Relaxed structures: TiMo5Al2

One point defect at a time was put into TiMo5Al2: Al vacancy; Mo vacancy (next to 4 Al, 9 Mo and 1 Ti); O interstitial. The perfect cell has 32 atoms. Its lattice was held, and the atoms relaxed.

TiMo5Al2 (R-3m), relaxed in r2SCAN:
{"group": "R-3m", "cell": {"a": 4.432, "c": 21.694}, "sites": [["Al", "6c", 0, 0, 0.2531], ["Mo", "3b", 0, 0, 0.5], ["Mo", "6c", 0, 0, 0.127], ["Mo", "6c", 0, 0, 0.3784], ["Ti", "3a", 0, 0, 0]]}

TiMo5Al2 (R-3m), relaxed in PBEsol:
{"group": "R-3m", "cell": {"a": 4.406, "c": 21.559}, "sites": [["Al", "6c", 0, 0, 0.2529], ["Mo", "3b", 0, 0, 0.5], ["Mo", "6c", 0, 0, 0.1269], ["Mo", "6c", 0, 0, 0.3781], ["Ti", "3a", 0, 0, 0]]}
